Relaxed structures: Pt2AuZn6

In Pt2AuZn6, one Zn atom in 24 (next to 3 Au, 4 Pt and 5 Zn) was replaced by Al, Ga or Ag. All runs used one cell of 36 atoms, in which the atoms and the lattice relaxed.

Pt2AuZn6 (C2/m), relaxed in HSEsol:
{"group": "C2/m", "cell": {"a": 8.537, "b": 3.827, "c": 8.223, "beta": 107.49}, "sites": [["Au", "2a", 0, 0, 0], ["Pt", "4i", 0.176, 0.5, 0.2372], ["Zn", "4i", 0.0021, 0, 0.33], ["Zn", "4i", 0.1657, 0.5, 0.889], ["Zn", "4i", 0.1675, 0.5, 0.5584]]}

Pt2AuZn6 (C2/m), relaxed in HSE06:
{"group": "C2/m", "cell": {"a": 8.638, "b": 3.873, "c": 8.321, "beta": 107.58}, "sites": [["Au", "2a", 0, 0, 0], ["Pt", "4i", 0.1761, 0.5, 0.2378], ["Zn", "4i", 0.0015, 0, 0.3286], ["Zn", "4i", 0.1658, 0.5, 0.8892], ["Zn", "4i", 0.1682, 0.5, 0.5584]]}

Al substituting for Zn (next to 3 Au, 4 Pt and 5 Zn) in Pt2AuZn6 (C2/m), 1 in 24, relaxed in r2SCAN:
36
Lattice="0 -7.708 0 8.5647 0 -0.0136 -2.4265 3.854 7.8689" pbc="T T T"
Au 4.281 -5.766 -0.004
Au 8.554 -3.854 0.004
Au 4.281 -1.942 -0.004
Zn 6.879 -5.792 0.872
Zn 2.594 -3.854 0.871
Zn 6.879 -1.916 0.872
Al 2.616 0 0.858
Pt 1.003 -5.82 1.841
Pt 1.003 -1.888 1.841
Pt 5.245 -3.854 1.86
Pt 5.139 0 1.877
Zn 3.514 -5.747 2.642
Zn -0.764 -3.854 2.61
Zn 3.514 -1.961 2.642
Zn -0.798 0 2.609
Zn 6.08 -5.79 3.464
Zn 1.772 -3.854 3.482
Zn 6.08 -1.918 3.464
Zn 1.795 0 3.499
Zn 4.346 -3.854 4.38
Zn 0.069 -1.933 4.369
Zn 4.341 0 4.403
Zn 0.069 1.933 4.369
Zn 6.91 -3.854 5.221
Zn 6.918 0 5.228
Zn 2.628 -1.949 5.258
Zn 2.628 1.949 5.258
Pt 0.872 -3.854 6.046
Pt 5.195 -1.93 5.982
Pt 0.926 0 5.977
Pt 5.195 1.93 5.982
Zn 3.541 -3.854 6.989
Zn -0.759 -1.898 6.959
Zn 3.552 0 6.979
Zn -0.759 1.898 6.959
Au 6.138 -3.854 7.849

Al substituting for Zn (next to 3 Au, 4 Pt and 5 Zn) in Pt2AuZn6 (C2/m), 1 in 24, relaxed in PBEsol:
36
Lattice="0 -7.6638 0 8.5308 0 -0.0305 -2.4325 3.8319 7.8275" pbc="T T T"
Au 4.261 -5.732 -0.01
Au 8.519 -3.832 -0.012
Au 4.261 -1.931 -0.01
Al 2.601 0 0.847
Zn 6.851 -5.759 0.853
Zn 2.581 -3.832 0.864
Zn 6.851 -1.904 0.853
Pt 0.986 -5.783 1.821
Pt 5.215 -3.832 1.829
Pt 0.986 -1.88 1.821
Pt 5.122 0 1.842
Zn 3.495 -5.716 2.627
Zn -0.769 -3.832 2.602
Zn 3.495 -1.948 2.627
Zn -0.797 0 2.598
Zn 6.05 -5.756 3.433
Zn 6.05 -1.908 3.433
Zn 1.761 -3.832 3.457
Zn 1.778 0 3.479
Zn 4.323 -3.832 4.347
Zn 0.062 -1.922 4.344
Zn 0.062 1.922 4.344
Zn 4.316 0 4.364
Zn 6.875 -3.832 5.172
Zn 2.609 -1.936 5.219
Zn 6.879 0 5.177
Zn 2.609 1.936 5.219
Pt 5.166 -1.918 5.949
Pt 5.166 1.918 5.949
Pt 0.866 -3.832 6.013
Pt 0.912 0 5.954
Zn 3.51 -3.832 6.941
Zn -0.771 -1.884 6.914
Zn 3.523 0 6.929
Zn -0.771 1.884 6.914
Au -2.428 -3.832 7.817

Al substituting for Zn (next to 3 Au, 4 Pt and 5 Zn) in Pt2AuZn6 (C2/m), 1 in 24, relaxed in HSE06:
36
Lattice="0 -7.7262 0 8.6494 0 -0.016 -2.4525 3.8631 7.938" pbc="T T T"
Au 4.316 -5.781 -0.003
Au 8.644 -3.863 -0.003
Au 4.316 -1.945 -0.003
Zn 6.941 -5.801 0.867
Zn 2.612 -3.863 0.871
Zn 6.941 -1.925 0.867
Al 2.64 0 0.864
Pt 1.015 -5.841 1.847
Pt 1.015 -1.885 1.847
Pt 5.295 -3.863 1.864
Pt 5.179 0 1.88
Zn 3.546 -5.758 2.636
Zn -0.771 -3.863 2.601
Zn 3.546 -1.968 2.636
Zn 7.839 0 2.591
Zn 6.118 -5.803 3.489
Zn 1.772 -3.863 3.506
Zn 6.118 -1.924 3.489
Zn 1.793 0 3.529
Zn 4.411 -3.863 4.421
Zn 0.087 -1.938 4.412
Zn 4.404 0 4.441
Zn 0.087 1.938 4.412
Zn 6.98 -3.863 5.297
Zn 2.656 -1.954 5.333
Zn 6.988 0 5.296
Zn 2.656 1.954 5.333
Pt 5.248 -1.934 6.043
Pt 0.94 0 6.037
Pt 5.248 1.934 6.043
Pt 0.882 -3.863 6.111
Zn -0.764 -1.905 7.027
Zn 3.586 0 7.045
Zn -0.764 1.905 7.027
Zn 3.579 -3.863 7.057
Au 6.196 -3.863 7.918

Ga substituting for Zn (next to 3 Au, 4 Pt and 5 Zn) in Pt2AuZn6 (C2/m), 1 in 24, relaxed in r2SCAN:
36
Lattice="0 -7.6928 0 8.5766 0 -0.0266 -2.4421 3.8464 7.8931" pbc="T T T"
Au 0.008 -3.846 0.007
Zn 6.889 -5.769 0.869
Zn 2.601 -3.846 0.874
Zn 6.889 -1.924 0.869
Ga 2.608 0 0.871
Pt 0.968 -5.797 1.869
Pt 5.235 -3.846 1.868
Pt 0.968 -1.896 1.869
Pt 5.172 0 1.87
Zn 3.509 -5.743 2.637
Zn -0.773 -3.846 2.612
Zn 3.509 -1.95 2.637
Zn -0.809 0 2.621
Zn 6.076 -5.775 3.465
Zn 1.774 -3.846 3.482
Zn 6.076 -1.918 3.465
Zn 1.777 0 3.523
Zn 4.349 -3.846 4.387
Zn 0.054 -1.926 4.388
Zn 4.336 0 4.395
Zn 0.054 1.926 4.388
Zn 6.918 -3.846 5.235
Zn 6.916 0 5.229
Zn 2.632 -1.93 5.26
Zn 2.632 1.93 5.26
Pt 0.892 -3.846 6.017
Pt 5.204 -1.924 5.984
Pt 0.897 0 6.012
Pt 5.204 1.924 5.984
Zn 3.539 -3.846 6.987
Zn -0.764 -1.908 6.983
Zn 3.559 0 6.992
Zn -0.764 1.908 6.983
Au 1.871 -1.906 7.868
Au 1.871 1.906 7.868
Au 6.103 3.846 7.865

Ga substituting for Zn (next to 3 Au, 4 Pt and 5 Zn) in Pt2AuZn6 (C2/m), 1 in 24, relaxed in PBEsol:
36
Lattice="0 -7.6513 0 8.5409 0 -0.0393 -2.4437 3.8256 7.8473" pbc="T T T"
Au 0.004 -3.826 0.009
Zn 6.858 -5.739 0.852
Zn 2.587 -3.826 0.866
Zn 6.858 -1.912 0.852
Ga 2.594 0 0.859
Pt 0.956 -5.764 1.844
Pt 5.207 -3.826 1.837
Pt 0.956 -1.887 1.844
Pt 5.152 0 1.837
Zn 3.491 -5.713 2.622
Zn -0.776 -3.826 2.603
Zn 3.491 -1.938 2.622
Zn -0.806 0 2.609
Zn 6.047 -5.743 3.436
Zn 6.047 -1.908 3.436
Zn 1.763 -3.826 3.459
Zn 1.765 0 3.498
Zn 4.326 -3.826 4.354
Zn 0.05 -1.915 4.36
Zn 4.314 0 4.357
Zn 0.05 1.915 4.36
Zn 6.883 -3.826 5.187
Zn 2.614 -1.919 5.22
Zn 6.88 0 5.181
Zn 2.614 1.919 5.22
Pt 0.885 -3.826 5.988
Pt 5.175 -1.913 5.951
Pt 0.89 0 5.982
Pt 5.175 1.913 5.951
Zn 3.51 -3.826 6.941
Zn -0.774 -1.894 6.936
Zn 3.529 0 6.941
Zn -0.774 1.894 6.936
Au 6.071 -3.826 7.804
Au 1.844 -1.896 7.819
Au 1.844 1.896 7.819

Ga substituting for Zn (next to 3 Au, 4 Pt and 5 Zn) in Pt2AuZn6 (C2/m), 1 in 24, relaxed in HSE06:
36
Lattice="0 -7.73 0 8.6519 0 -0.0279 -2.4645 3.865 7.9537" pbc="T T T"
Au 0.008 -3.865 0.006
Zn 6.945 -5.797 0.864
Zn 2.619 -3.865 0.871
Zn 6.945 -1.933 0.864
Ga 2.629 0 0.875
Pt 0.98 -5.829 1.871
Pt 5.282 -3.865 1.867
Pt 0.98 -1.901 1.871
Pt 5.215 0 1.871
Zn 3.541 -5.77 2.628
Zn -0.776 -3.865 2.601
Zn 3.541 -1.96 2.628
Zn 7.837 0 2.588
Zn 6.109 -5.802 3.486
Zn 1.77 -3.865 3.505
Zn 6.109 -1.928 3.486
Zn 1.776 0 3.545
Zn 4.408 -3.865 4.423
Zn 0.075 -1.935 4.427
Zn 4.398 0 4.431
Zn 0.075 1.935 4.427
Zn 6.977 -3.865 5.303
Zn 2.653 -1.94 5.329
Zn 6.976 0 5.296
Zn 2.653 1.94 5.329
Pt 5.249 -1.934 6.04
Pt 5.249 1.934 6.04
Pt 0.897 -3.865 6.077
Pt 0.91 0 6.066
Zn 3.572 -3.865 7.049
Zn -0.771 -1.918 7.045
Zn -0.771 1.918 7.045
Zn 3.586 0 7.052
Au 1.877 -1.919 7.932
Au 1.877 1.919 7.932
Au 6.16 3.865 7.925

Ag substituting for Zn (next to 3 Au, 4 Pt and 5 Zn) in Pt2AuZn6 (C2/m), 1 in 24, relaxed in r2SCAN:
36
Lattice="0 -7.7631 0 8.5224 0 0.0222 -2.3815 3.8816 7.9078" pbc="T T T"
Au 8.437 0 0.034
Zn 6.858 -5.785 0.901
Zn 2.595 -3.882 0.884
Zn 6.858 -1.978 0.901
Ag 2.583 0 0.894
Pt 0.859 -5.767 1.945
Pt 5.159 -3.882 1.943
Pt 0.859 -1.996 1.945
Pt 5.299 0 1.889
Zn 3.487 -5.84 2.602
Zn 3.487 -1.923 2.602
Zn -0.738 0 2.64
Zn 7.712 -3.882 2.671
Zn 6.057 -5.816 3.511
Zn 1.819 -3.882 3.493
Zn 6.057 -1.947 3.511
Zn 1.778 0 3.498
Zn 4.349 -3.882 4.449
Zn 4.347 0 4.384
Zn 0.067 -1.946 4.453
Zn 0.067 1.946 4.453
Zn -1.605 -3.882 5.332
Zn 2.651 -1.909 5.266
Zn 6.896 0 5.309
Zn 2.651 1.909 5.266
Pt 0.996 -3.882 5.978
Pt 5.204 -1.932 6.02
Pt 0.894 0 6.032
Pt 5.204 1.932 6.02
Zn 3.53 -3.882 7.031
Zn 3.592 0 7.01
Zn -0.7 -1.968 7.063
Zn -0.7 1.968 7.063
Au 1.947 -1.901 7.885
Au -2.347 0 7.886
Au 1.947 1.901 7.885

Ag substituting for Zn (next to 3 Au, 4 Pt and 5 Zn) in Pt2AuZn6 (C2/m), 1 in 24, relaxed in PBEsol:
36
Lattice="0 -7.7 0 8.5145 0 -0.0029 -2.4024 3.85 7.8572" pbc="T T T"
Au 8.441 0 0.012
Zn 6.846 -5.742 0.874
Zn 2.588 -3.85 0.868
Zn 6.846 -1.958 0.874
Ag 2.578 0 0.89
Pt 0.856 -5.721 1.909
Pt 5.156 -3.85 1.891
Pt 0.856 -1.979 1.909
Pt 5.274 0 1.851
Zn 3.476 -5.787 2.58
Zn 7.7 -3.85 2.634
Zn 3.476 -1.913 2.58
Zn -0.753 0 2.628
Zn 6.039 -5.769 3.471
Zn 1.801 -3.85 3.469
Zn 6.039 -1.931 3.471
Zn 1.763 0 3.464
Zn 4.333 0 4.346
Zn 4.335 -3.85 4.395
Zn 0.057 -1.93 4.415
Zn 0.057 1.93 4.415
Zn 2.635 -1.9 5.215
Zn 6.881 0 5.247
Zn 2.635 1.9 5.215
Zn 6.894 -3.85 5.285
Pt 0.971 -3.85 5.953
Pt 5.182 -1.917 5.975
Pt 0.891 0 5.992
Pt 5.182 1.917 5.975
Zn 3.517 -3.85 6.966
Zn -0.718 -1.952 7.014
Zn 3.559 0 6.955
Zn -0.718 1.952 7.014
Au 1.916 -1.894 7.823
Au -2.374 0 7.834
Au 1.916 1.894 7.823

Ag substituting for Zn (next to 3 Au, 4 Pt and 5 Zn) in Pt2AuZn6 (C2/m), 1 in 24, relaxed in HSEsol:
36
Lattice="0 -7.7193 0 8.4984 0 0.0142 -2.382 3.8596 7.8702" pbc="T T T"
Au 8.418 0 0.03
Zn 6.834 -5.756 0.883
Zn 2.585 -3.86 0.874
Zn 6.834 -1.964 0.883
Ag 2.57 0 0.892
Pt 0.851 -5.736 1.917
Pt 5.142 -3.86 1.905
Pt 0.851 -1.984 1.917
Pt 5.271 0 1.858
Zn 3.475 -5.807 2.569
Zn 7.688 -3.86 2.633
Zn 3.475 -1.912 2.569
Zn -0.746 0 2.612
Zn 6.023 -5.783 3.483
Zn 1.788 -3.86 3.474
Zn 6.023 -1.936 3.483
Zn 1.755 0 3.472
Zn 4.351 -3.86 4.419
Zn 0.079 -1.935 4.432
Zn 4.348 0 4.364
Zn 0.079 1.935 4.432
Zn -1.605 -3.86 5.321
Zn 2.642 -1.901 5.253
Zn 6.879 0 5.296
Zn 2.642 1.901 5.253
Pt 0.992 -3.86 5.964
Pt 5.19 -1.921 6
Pt 0.9 0 6.014
Pt 5.19 1.921 6
Zn 3.521 -3.86 6.993
Zn -0.703 -1.96 7.037
Zn 3.569 0 6.98
Zn -0.703 1.96 7.037
Au 1.926 -1.898 7.845
Au -2.351 0 7.85
Au 1.926 1.898 7.845

Ag substituting for Zn (next to 3 Au, 4 Pt and 5 Zn) in Pt2AuZn6 (C2/m), 1 in 24, relaxed in HSE06:
36
Lattice="0 -7.8062 0 8.6006 0 0.0036 -2.4208 3.9031 7.971" pbc="T T T"
Au 8.52 0 0.012
Zn 6.915 -5.826 0.884
Zn 2.614 -3.903 0.878
Zn 6.915 -1.981 0.884
Ag 2.599 0 0.894
Pt 0.859 -5.8 1.946
Pt 5.202 -3.903 1.93
Pt 0.859 -2.006 1.946
Pt 5.333 0 1.883
Zn 3.513 -5.871 2.584
Zn 7.777 -3.903 2.642
Zn 3.513 -1.935 2.584
Zn -0.757 0 2.628
Zn 6.086 -5.848 3.52
Zn 1.798 -3.903 3.516
Zn 6.086 -1.958 3.52
Zn 1.769 0 3.511
Zn 4.399 0 4.413
Zn 4.403 -3.903 4.469
Zn 0.082 -1.956 4.485
Zn 0.082 1.956 4.485
Zn 2.668 -1.923 5.329
Zn 2.668 1.923 5.329
Zn -1.628 -3.903 5.398
Zn 6.955 0 5.368
Pt 0.996 -3.903 6.03
Pt 5.245 -1.943 6.061
Pt 0.901 0 6.081
Pt 5.245 1.943 6.061
Zn 3.549 -3.903 7.083
Zn -0.72 -1.978 7.127
Zn 3.607 0 7.065
Zn -0.72 1.978 7.127
Au 1.939 -1.916 7.942
Au 1.939 1.916 7.942
Au -2.394 0 7.955
